Relaxed structures: Ba3Ca

In Ba3Ca, one Ca atom in 8 was replaced by Sr, La or Hf. All runs used one cell of 32 atoms, in which the atoms and the lattice relaxed.

Ba3Ca (C2/m), relaxed in r2SCAN:
{"group": "C2/m", "cell": {"a": 8.787, "b": 8.793, "c": 13.261, "beta": 109.35}, "sites": [["Ba", "4e", 0.25, 0.25, 0], ["Ba", "4h", 0, 0.25, 0.5], ["Ba", "4i", 0.1239, 0, 0.2478], ["Ca", "4i", 0.1263, 0.5, 0.2526]]}

Ba3Ca (C2/m), relaxed in HSE06:
{"group": "C2/m", "cell": {"a": 8.945, "b": 8.949, "c": 13.167, "beta": 109.86}, "sites": [["Ba", "4e", 0.25, 0.25, 0], ["Ba", "4h", 0, 0.25, 0.5], ["Ba", "4i", 0.1241, 0, 0.2482], ["Ca", "4i", 0.1265, 0.5, 0.2532]]}

Sr substituting for Ca in Ba3Ca (C2/m), 1 in 8, relaxed in r2SCAN:
32
Lattice="-12.4409 0.0036 0.0011 -0.0036 12.4409 -0.0011 3.1104 3.1104 -12.591" pbc="T T T"
Ba -6.22 3.126 -12.578
Ba 0 3.159 -12.562
Ba -9.319 6.224 -12.578
Ba -3.124 6.223 -12.571
Ba -6.222 9.32 -12.571
Ba -0.003 9.284 -12.556
Ba -9.285 12.444 -12.562
Ba -3.161 12.442 -12.556
Ba -9.323 3.121 -9.468
Ba -3.117 3.118 -9.471
Ba -9.326 9.327 -9.471
Ca -6.227 6.217 -9.405
Ca 0.004 6.215 -9.403
Ba -3.119 9.326 -9.448
Ca -6.229 12.449 -9.403
Ca 0.002 12.447 -9.436
Ba -6.227 3.113 -6.304
Ba 0.006 3.107 -6.321
Ba -9.331 6.218 -6.304
Ba -3.111 6.185 -6.319
Ba -6.26 9.333 -6.319
Ba 0.035 9.335 -6.335
Ba -9.337 12.451 -6.321
Ba -3.109 12.479 -6.335
Ca -9.332 3.113 -3.184
Ca -3.11 3.11 -3.186
Ca -9.334 9.335 -3.186
Sr -3.111 9.333 -3.171
Ba -6.268 6.176 -3.116
Ba 0.045 6.174 -3.125
Ba -6.271 12.489 -3.125
Ba 0.044 12.488 -3.127

Sr substituting for Ca in Ba3Ca (C2/m), 1 in 8, relaxed in PBEsol:
32
Lattice="-11.99 0.002 0.0009 -0.002 11.99 -0.0009 2.9979 2.9979 -12.095" pbc="T T T"
Ba -5.994 3.011 -12.082
Ba 0 3.036 -12.071
Ba -8.981 5.998 -12.082
Ba -3.01 5.997 -12.079
Ba -5.995 8.982 -12.079
Ba -0.001 8.956 -12.068
Ba -8.956 11.992 -12.071
Ba -3.036 11.991 -12.068
Ba -8.986 3.006 -9.083
Ba -3.003 3.005 -9.081
Ba -8.987 8.989 -9.081
Ba -3.004 8.988 -9.067
Ca 0.003 11.995 -9.069
Ca -5.999 5.993 -9.045
Ca 0.003 5.992 -9.042
Ca -6 11.995 -9.042
Ba -6.002 2.999 -6.059
Ba 0.008 2.995 -6.069
Ba -8.993 5.99 -6.059
Ba -2.999 5.966 -6.066
Ba -6.026 8.993 -6.066
Ba 0.028 8.996 -6.076
Ba -8.997 12 -6.069
Ba -2.996 12.02 -6.076
Ca -2.997 2.997 -3.051
Ca -8.995 8.995 -3.051
Ca -8.994 2.998 -3.05
Ba -6.033 5.959 -3.012
Ba 0.035 5.959 -3.016
Sr -2.998 8.994 -3.037
Ba -6.033 12.027 -3.016
Ba 0.035 12.027 -3.016

Sr substituting for Ca in Ba3Ca (C2/m), 1 in 8, relaxed in HSE06:
32
Lattice="-12.6275 0.0013 0.0003 -0.0013 12.6275 -0.0003 3.1569 3.1569 -12.5036" pbc="T T T"
Ba -6.314 3.169 -12.491
Ba 0 3.199 -12.477
Ba -9.46 6.315 -12.491
Ba -3.169 6.315 -12.487
Ba -0.002 9.429 -12.472
Ba -6.313 9.46 -12.487
Ba -9.43 12.628 -12.477
Ba -3.199 12.627 -12.472
Ba -9.465 3.164 -9.401
Ba -3.162 3.163 -9.404
Ba -9.466 9.467 -9.404
Ba -3.163 9.466 -9.384
Ca 0.002 12.631 -9.364
Ca -6.319 6.31 -9.335
Ca 0.003 6.31 -9.335
Ca -6.319 12.632 -9.335
Ba -6.319 3.158 -6.263
Ba 0.005 3.155 -6.276
Ba -9.471 6.31 -6.263
Ba -3.157 6.281 -6.272
Ba -6.347 9.471 -6.272
Ba 0.032 9.473 -6.285
Ba -9.474 12.634 -6.276
Ba -3.156 12.66 -6.285
Ca -9.471 3.158 -3.168
Ca -3.156 3.157 -3.169
Ca -9.472 9.473 -3.169
Sr -3.156 9.472 -3.151
Ba -6.351 6.277 -3.097
Ba 0.036 6.276 -3.102
Ba -6.353 12.665 -3.102
Ba 0.036 12.665 -3.104

La substituting for Ca in Ba3Ca (C2/m), 1 in 8, relaxed in r2SCAN:
32
Lattice="-12.4729 0.0025 0.0001 -0.0025 12.4729 -0.0001 3.1177 3.1177 -12.2838" pbc="T T T"
Ba -3.116 9.359 -9.264
Ba -9.356 3.119 -9.213
Ba -3.119 3.116 -9.203
Ca -6.24 6.236 -9.196
Ca -0.001 6.235 -9.187
Ba -9.359 9.357 -9.203
Ca -6.24 12.474 -9.187
Ca 0 12.475 -9.172
Ba -6.234 3.123 -6.126
Ba -0.006 3.117 -6.127
Ba -9.352 6.241 -6.126
Ba -3.126 6.27 -6.118
Ba -6.205 9.349 -6.118
Ba -0.039 9.355 -6.116
Ba -3.12 12.436 -6.116
Ba -9.359 12.47 -6.127
Ca -9.358 3.118 -3.104
Ca -3.118 3.117 -3.107
Ba -0.033 6.269 -3.056
Ca -9.359 9.357 -3.107
La -3.114 9.362 -3.107
Ba -6.207 12.443 -3.056
Ba -0.034 12.442 -3.051
Ba -6.207 6.269 -3.043
Ba -6.231 3.111 -0.02
Ba -0.007 3.12 -0.011
Ba -9.365 6.245 -0.02
Ba -3.108 6.263 -0.035
Ba -6.212 9.367 -0.035
Ba -0.023 9.353 -0.022
Ba -9.355 12.468 -0.011
Ba -3.122 12.452 -0.022

La substituting for Ca in Ba3Ca (C2/m), 1 in 8, relaxed in PBEsol:
32
Lattice="-11.9362 0.001 -0.0002 -0.001 11.9362 0.0002 2.9836 2.9836 -11.9156" pbc="T T T"
Ba -2.976 8.961 -8.978
Ba -8.961 2.976 -8.923
Ba -2.976 2.978 -8.92
Ca -5.965 5.972 -8.936
Ca -0.005 5.972 -8.914
Ba -8.96 8.961 -8.92
Ca -5.965 11.933 -8.914
Ca -0.004 11.934 -8.897
Ba -5.961 2.985 -5.94
Ba -0.01 2.982 -5.923
Ba -8.952 5.976 -5.94
Ba -2.987 6.017 -5.925
Ba -5.92 8.95 -5.925
Ba -0.052 8.954 -5.91
Ba -8.955 11.928 -5.923
Ba -2.983 11.885 -5.91
Ca -8.955 2.983 -3.001
Ca -2.985 2.983 -3.006
Ba -5.915 6.022 -2.983
Ba -0.058 6.025 -2.978
Ca -8.954 8.953 -3.006
La -2.982 8.955 -2.993
Ba -5.912 11.879 -2.978
Ba -0.056 11.881 -2.971
Ba -2.98 6.016 -0.053
Ba -5.921 8.958 -0.053
Ba -5.951 2.98 -0.034
Ba -0.019 2.987 -0.014
Ba -8.958 5.986 -0.034
Ba -0.045 8.951 -0.035
Ba -8.951 11.919 -0.014
Ba -2.986 11.892 -0.035

La substituting for Ca in Ba3Ca (C2/m), 1 in 8, relaxed in HSE06:
32
Lattice="-12.584 -0.0013 0.0009 0.0013 12.584 -0.0009 3.1472 3.1472 -12.3843" pbc="T T T"
Ba -9.438 3.145 -9.293
Ba -3.145 3.145 -9.289
Ca -6.291 6.291 -9.259
Ca 0 6.292 -9.261
Ba -9.438 9.438 -9.289
Ba -3.143 9.44 -9.325
Ca -6.29 12.583 -9.261
Ca 0.002 12.584 -9.253
Ba -6.291 3.15 -6.185
Ba -0.001 3.144 -6.194
Ba -9.433 6.292 -6.185
Ba -3.151 6.314 -6.16
Ba -6.268 9.432 -6.16
Ba -0.023 9.439 -6.169
Ba -9.438 12.581 -6.194
Ba -3.144 12.559 -6.169
Ca -9.439 3.143 -3.131
Ca -3.143 3.143 -3.134
Ba -6.276 6.306 -3.064
Ba -0.012 6.307 -3.079
Ca -9.44 9.439 -3.134
La -3.138 9.445 -3.127
Ba -6.276 12.571 -3.079
Ba -0.014 12.569 -3.08
Ba -6.29 3.139 -0.007
Ba -0.002 3.148 -0.001
Ba -9.443 6.293 -0.007
Ba -3.138 6.309 -0.035
Ba -6.274 9.445 -0.035
Ba -0.014 9.437 -0.027
Ba -9.435 12.581 -0.001
Ba -3.146 12.569 -0.027

Hf substituting for Ca in Ba3Ca (C2/m), 1 in 8, relaxed in r2SCAN:
32
Lattice="-12.0091 -0.0002 0.0013 0.0002 12.0091 -0.0013 3.0036 3.0036 -12.8043" pbc="T T T"
Ba 2.893 12.015 -12.803
Ba 0.006 14.901 -12.803
Ba -3.007 9.001 -9.745
Ba -9.002 3.007 -9.555
Ba -3.004 3.007 -9.6
Ca -6.002 6.006 -9.64
Ca -0.002 6.01 -9.573
Ba -9.002 9.005 -9.6
Ca -5.999 12.007 -9.573
Ca -0.004 12.005 -9.477
Ba -3.004 6.129 -6.387
Ba -5.88 9.005 -6.387
Ba -5.977 3.007 -6.303
Ba -0.025 3.011 -6.268
Ba -9.002 6.032 -6.303
Ba -0.13 9 -6.343
Ba -3.008 11.879 -6.343
Ba -8.998 11.984 -6.268
Ca -9.006 3.002 -3.243
Ca -3.001 3.004 -3.244
Ba -5.638 6.371 -3.196
Ba -0.368 6.376 -3.18
Ca -9.005 9.008 -3.244
Hf -3.001 9.008 -3.224
Ba -5.633 11.64 -3.18
Ba -0.37 11.639 -3.17
Ba -5.963 2.988 -0.15
Ba -9.021 6.046 -0.15
Ba -0.043 2.999 -0.109
Ba -9.01 11.966 -0.109
Ba -2.991 6.124 -0.046
Ba -5.884 9.018 -0.046

Hf substituting for Ca in Ba3Ca (C2/m), 1 in 8, relaxed in PBEsol:
32
Lattice="-11.7246 -0.0013 0 0.0013 11.7246 0 2.9315 2.9315 -11.9795" pbc="T T T"
Ba -2.913 8.81 -9.077
Ba -2.909 2.913 -8.974
Ca -5.852 5.871 -9.004
Ca -0.01 5.874 -8.959
Ba -8.81 8.814 -8.974
Ca -5.849 11.713 -8.959
Ba -8.811 2.913 -8.948
Ca -0.008 11.715 -8.891
Ba -5.828 2.93 -5.923
Ba -0.032 2.934 -5.876
Ba -8.793 5.896 -5.923
Ba -2.931 5.999 -5.924
Ba -5.724 8.793 -5.924
Ba -0.143 8.792 -5.881
Ba -2.931 11.58 -5.881
Ba -8.789 11.691 -5.876
Ca -8.792 2.931 -3.013
Ca -2.934 2.93 -3.02
Ba -5.648 6.075 -3.007
Ba -0.221 6.084 -2.991
Ca -8.793 8.79 -3.02
Hf -2.927 8.796 -3.016
Ba -5.639 11.502 -2.991
Ba -0.217 11.506 -2.983
Ba -5.809 2.923 -0.103
Ba -0.056 2.932 -0.07
Ba -8.8 5.914 -0.103
Ba -2.926 6.008 -0.111
Ba -5.715 8.797 -0.111
Ba -0.138 8.796 -0.076
Ba -2.928 11.585 -0.076
Ba -8.791 11.667 -0.07

Hf substituting for Ca in Ba3Ca (C2/m), 1 in 8, relaxed in HSE06:
32
Lattice="-12.1931 -0.0012 -0.0008 0.0012 12.1931 0.0008 3.0476 3.0476 -12.8042" pbc="T T T"
Ba 2.947 12.199 -12.788
Ba 0.007 15.139 -12.788
Ba -3.066 9.126 -9.747
Ba -9.127 3.064 -9.556
Ba -3.065 3.061 -9.596
Ca -6.099 6.093 -9.641
Ca 0 6.093 -9.577
Ba -9.131 9.127 -9.596
Ca -6.099 12.192 -9.577
Ca 0.004 12.196 -9.462
Ba -3.052 6.204 -6.406
Ba -5.988 9.14 -6.406
Ba -0.121 9.138 -6.372
Ba -3.054 12.071 -6.372
Ba -6.08 3.049 -6.295
Ba -0.016 3.056 -6.273
Ba -9.143 6.111 -6.295
Ba -9.136 12.176 -6.273
Ca -9.145 3.047 -3.244
Ca -3.046 3.05 -3.242
Ba -5.75 6.442 -3.19
Ba -0.361 6.462 -3.181
Ca -9.142 9.146 -3.242
Hf -3.046 9.146 -3.216
Ba -5.73 11.831 -3.181
Ba -0.352 11.84 -3.174
Ba -6.065 3.032 -0.146
Ba -0.029 3.047 -0.109
Ba -9.16 6.127 -0.146
Ba -9.145 12.162 -0.109
Ba -3.034 6.21 -0.027
Ba -5.982 9.158 -0.027
